Crystal record: PbCaZr2O6 (R3m)

This crystal was modelled from BaCaTi2O6 (R3m; itself made from BaTiO3 by substitution) by replacing Ba by Pb, then replacing Ti by Zr.

How was it computed?
VASP relaxed the cell in PBEsol, with PBE PAW potentials (O, Ca_sv, Zr_sv, Pb_d), a 520 eV cutoff, Gaussian smearing of 0.1 eV. A copy was also relaxed with the machine-learned potential MACE-MPA-0.

Computing times, on virtual CPUs of a shared server
Method | k-points | One run
PBEsol (VASP) | 7×7×7 | 5.1 min on 1 CPU
MACE-MPA-0 | n/a | under 1 s on 1 CPU
One run is the wall time to compute the 10-atom cell from scratch, at fixed geometry with those k-points, plus any analysis of its bands, orbitals and charges, which differs between methods.

A machine-learned potential finds that this structure, once disturbed, distorts and gains at least 51 meV per atom. Spin-orbit coupling is left out of the properties listed below, though the crystal holds Pb.

Where are the atoms?
Trigonal, R3m (No. 160, hexagonal axes), with a = 5.821 Å, c = 14.610 Å
O 9b (0.1758, 0.3515, 0.3179), 9b (0.3163, 0.1582, 0.1518)
Ca 3a (0, 0, 0.5334)
Zr 3a (0, 0, 0.2518), 3a (0, 0, 0.7505)
Pb 3a (0, 0, 0.0261)

Ca has 3 O at 2.34 Å; Zr has 6 O at 2.02 to 2.16 Å; Pb has 3 O at 2.43 Å.

What does the calculation predict?
Property | PBEsol | MACE-MPA-0
Band gap (eV) | 3.59 | n/a
Formation energy (eV/atom) | −2.927 | −2.936
Volume per atom (Å³) | 14.29 | 15.09
Harmonic-mean hole mass (m_e) | 1.61 | n/a

In PBEsol the gap is indirect; the valence edge is mainly O p; the conduction edge is mainly Pb p and Zr d.

What is known of its stability?
At 0 K, MACE-MPA-0 finds it unstable, with imaginary vibration at the zone centre (down to 159i cm⁻¹).